Cubic Sr2AgSb from first principles

This crystal was built from Sr2AuSb (Fm-3m) by replacing Au by Ag.

Method
r2SCAN: meta-GGA DFT (VASP), gave the structure
PBEsol: plane-wave DFT (Quantum ESPRESSO), relaxed for itself
RPA@r2SCAN: random-phase approximation (VASP), at the r2SCAN geometry
PET-OMat-S: machine-learned potential, relaxed for itself

Computing times, on virtual CPUs of a shared Intel Xeon server
Method | k-points | One run
r2SCAN (VASP) | 6×6×6 | not given
r2SCAN (GPAW) | 6×6×6 | 84 s on 2 CPUs
PBEsol (Quantum ESPRESSO) | 6×6×6 | not given
r2SCAN+D3(BJ) (GPAW) | 6×6×6 | 4.3 min on 2 CPUs
LMBJ (VASP) | 6×6×6 | not given
r2SCANh (VASP) | 3×3×3 | not given
HSE06 (VASP) | 3×3×3 | not given
RPA@r2SCAN (VASP) | n/a | not given
PET-OMat-S | n/a | under 1 s on 1 CPU
One run is the wall time to compute the 4-atom cell from scratch, at fixed geometry with those k-points, plus any analysis of its bands, orbitals and charges, which differs between methods. Semilocal runs correct the energies, forces and stresses of r2SCANh (VASP) and HSE06 (VASP) for a coarse k-mesh, and a single run's time leaves them out. The RPA's time for a cell covers about twenty starts of its program, on the primitive cell and several k-meshes, which count as one run.

Spin-orbit coupling is left out of the properties listed below, though the crystal holds Sb. The RPA's numerical error is about 5 meV per atom in a crystal with a clear gap and 15 in one without, or at times three times that, so it doesn't resolve smaller differences.

Structure
data_Sr2AgSb
_symmetry_space_group_name_H-M 'Fm-3m'
_symmetry_Int_Tables_number 225
_cell_length_a 7.943
_cell_length_b 7.943
_cell_length_c 7.943
_cell_angle_alpha 90
_cell_angle_beta 90
_cell_angle_gamma 90
loop_
_atom_site_label
_atom_site_fract_x
_atom_site_fract_y
_atom_site_fract_z
Sr1 0.25 0.25 0.25
Sb1 0 0 0.5
Ag1 0 0 0

Properties
Band gap (eV): r2SCAN gives 0.28, PBEsol gives 0.05
Formation energy (eV/atom): r2SCAN gives −0.807, PBEsol gives −0.701, RPA@r2SCAN gives −0.775, PET-OMat-S gives −0.713
Volume per atom (Å³): r2SCAN gives 31.32, PBEsol gives 29.85, PET-OMat-S gives 31.86
Bulk modulus (GPa): r2SCAN gives 37, PBEsol gives 38, PET-OMat-S gives 32
Shear modulus (GPa): r2SCAN gives 24, PBEsol gives 25, PET-OMat-S gives 20
Debye temperature from elasticity (K): r2SCAN gives 221, PBEsol gives 224, PET-OMat-S gives 204
Highest TO phonon at Γ (cm⁻¹): PBEsol gives 118, PET-OMat-S gives 110

Stability
At 0 K, PBEsol finds no imaginary vibration at the zone centre.